Computed properties of BaIrGe (P213)

The starting structure is a calculated one from the Alexandria database (agm002152410).

Structure relaxed by r2SCAN in our DFT code. Also run on that structure: the hybrid HSE06 (our DFT code). Relaxed separately: PBEsol (our DFT code) and the machine-learned potential PET-MAD-S 1.6.

Computing times, on virtual CPUs of a shared AMD EPYC server
Method | k-points | One run
r2SCAN (our DFT code) | 5×5×5 | 70 s on 1 CPU
r2SCAN (VASP) | 5×5×5 | not given
PBEsol (our DFT code) | 5×5×5 | 41 s on 1 CPU
r2SCAN+D3(BJ)-ATM (our DFT code) | 5×5×5 | 46 s on 1 CPU
r2SCAN-L (VASP) | 5×5×5 | not given
HSE06 (our DFT code) | 5×5×5 | 65 s on 8 CPUs
PET-MAD-S 1.6 | n/a | under 1 s on 1 CPU
One run is the wall time to compute the 12-atom cell from scratch, at fixed geometry with those k-points, plus any analysis of its bands, orbitals and charges, which differs between methods.

HSE06 tends to make a metal's bands too wide and its moments too large, so a GGA is often nearer to measurement. The density of states is a broadened average over interpolated bands, and can be 20% or more from the value at the Fermi level itself.

Formation energy (eV/atom): r2SCAN gives −0.659, PBEsol gives −0.545, PET-MAD-S 1.6 gives −0.749
Volume per atom (Å³): r2SCAN gives 25.73, PBEsol gives 25.09, PET-MAD-S 1.6 gives 25.64
Bulk modulus (GPa): PBEsol gives 76, PET-MAD-S 1.6 gives 79
Density of states within 0.4 eV of E_F (states/eV per atom): r2SCAN gives 0.58, HSE06 gives 0.51, PBEsol gives 0.63
Shear modulus (GPa): PBEsol gives 14, PET-MAD-S 1.6 gives 24
Debye temperature from elasticity (K): PBEsol gives 147, PET-MAD-S 1.6 gives 187

It has no band gap in r2SCAN, and the states at the Fermi level are mainly Ge p and Ir d. It has none in HSE06 either.

At 0 K, PBEsol finds no imaginary vibration at the zone centre.

The crystal is cubic (P213). Its primitive cell in POSCAR format:
BaIrGe
1.0
6.7588 0 0
0 6.7588 0
0 0 6.7588
Ge Ba Ir
4 4 4
Direct
0.4006 0.4006 0.4006
0.0994 0.5994 0.9006
0.9006 0.0994 0.5994
0.5994 0.9006 0.0994
0.1024 0.1024 0.1024
0.3976 0.8976 0.6024
0.6024 0.3976 0.8976
0.8976 0.6024 0.3976
0.8416 0.8416 0.8416
0.6584 0.1584 0.3416
0.3416 0.6584 0.1584
0.1584 0.3416 0.6584